Computed properties of AuNi2IO6 (R3)

AuNi2IO6 was derived from AgNi2IO6 (R3) by replacing Ag by Au.

Our DFT code relaxed the cell in PBEsol, with our DFT code's soft PAW datasets, plane waves to 420 eV, Gaussian smearing of 0.1 eV. A copy was also relaxed with the machine-learned potential PET-OMat-S and the hybrid HSE06 (our DFT code).

Computing times, on virtual CPUs of a shared Intel Xeon server
Method | k-points | One run
PBEsol (our DFT code) | 7×7×7 | 2.5 min on 2 CPUs
HSE06 (our DFT code) | 7×7×7 | 5.7 min on 16 CPUs
HSE06 (VASP) | 4×4×4 | not given
PET-OMat-S | n/a | under 1 s on 1 CPU
PBEsol+DMFT (w2dynamics) | 8×8×8 | not given
One run is the wall time to compute the 10-atom cell from scratch, at fixed geometry with those k-points, plus any analysis of its bands, orbitals and charges, which differs between methods. DMFT's k-points and times are for primitive cells, which can have fewer atoms, and one run covers its bands and all the iterations of its loop.

PBEsol often misses the gap of magnetic compounds like this one. The formation energy's elemental references include the I2 molecule. Bulk AuNi2IO6 was computed with parallel spins. At its relaxed geometry under PBEsol, the lower of two antiparallel starts ends within 15 meV per magnetic atom, so the true order is left open.

The crystal is trigonal (R3). Its primitive cell in extended XYZ format, in Å:
10
Lattice="0 3.0688 -4.5355 2.6577 -1.5344 -4.5355 -2.6577 -1.5344 -4.5355" pbc="T T T"
O -0.983 -1.829 -7.342
O 2.076 0.063 -7.342
O -1.093 1.766 -7.342
O -1.473 0.301 -5.276
O 0.476 -1.427 -5.276
O 0.997 1.126 -5.276
Ni 0 0 -10.784
Ni 0 0 -3.7
Au 0 0 -0.179
I 0 0 -6.639

At 0 K, PBEsol finds it unstable, with imaginary vibration at the zone centre (down to 37i cm⁻¹).

Property | Method and value
Formation energy (eV/atom) | PBEsol gives −0.337
Spin moment per atom (μB) | PBEsol gives 0.19, HSE06 gives 0.40
Volume per atom (Å³) | PBEsol gives 11.10, PET-OMat-S gives 12.09
Bulk modulus (GPa) | PET-OMat-S gives 114

It has no band gap in PBEsol, and the states at the Fermi level are mainly O p, Au d and Ni d. In VASP, PBEsol gives a formation energy of −0.385 eV/atom. Local-orbital PBEsol in the program CP2K has no result, as it didn't converge within the allowed steps. Dynamical mean-field theory (PBEsol+DMFT in w2dynamics; U = 8.9 eV and J = 0.93 eV on Ni d; a static U of 3 eV on I p and 8 eV on O p) describes the paramagnet at 600 K. Such results depend on U and J, and some true Mott insulators stay metals. The paramagnet is a metal whose quasiparticles are damped, so its mass enhancement is rough. It has a mass enhancement of 3.5 and unscreened d moments of up to 1.8 μB.